Computed properties of Pb3SnBeTe5 (R3m)

Pb3SnBeTe5 was derived from Pb3SnHgTe5 (R3m; itself made from Pb4SnTe5 by substitution) by replacing Hg by Be.

How was it computed?
VASP relaxed the cell in PBEsol, with PBE PAW potentials (Be, Sn_d, Te, Pb_d), a 450 eV cutoff, Gaussian smearing of 0.02 eV. A copy was also relaxed with the machine-learned potential MACE-MPA-0.

Computing times, on virtual CPUs of a shared Intel Xeon server
Method | k-points | One run
PBEsol (VASP) | 6×6×6 | 3.4 min on 2 CPUs
r2SCAN (VASP) | 6×6×6 | 4.6 min on 4 CPUs
HSE06 (VASP) | 3×3×3 | 3.4 min on 16 CPUs
MACE-MPA-0 | n/a | under 1 s on 1 CPU
One run is the wall time to compute the 10-atom cell from scratch, at fixed geometry with those k-points, plus any analysis of its bands, orbitals and charges, which differs between methods.

A machine-learned potential finds that this structure, once disturbed, distorts and gains at least 71 meV per atom.

What does the calculation predict?
Property | PBEsol | MACE-MPA-0
Formation energy (eV/atom) | −0.205 | −0.237
Volume per atom (Å³) | 30.10 | 32.56

It has no band gap in PBEsol.

What is known of its stability?
At 0 K, MACE-MPA-0 finds a vibration that is very soft or unstable.

Where are the atoms?
The crystal is trigonal (R3m). Its primitive cell in extended XYZ format, in Å:
10
Lattice="4.3253 0 0 -2.1626 -3.7458 0 0 2.4972 -18.5808" pbc="T T T"
Sn 0 0 -0.368
Te 0 0 -16.949
Te 0 -2.497 -8.98
Te 2.163 -1.249 -12.965
Te 2.163 -1.249 -2.104
Te 0 0 -4.867
Be 0 -2.497 -3.937
Pb 2.163 -1.249 -7.173
Pb 0 0 -11.147
Pb 2.163 1.249 -15.123

Be has 6 Te at 2.66 to 3.10 Å; Sn has 6 Te at 3.04 to 3.20 Å.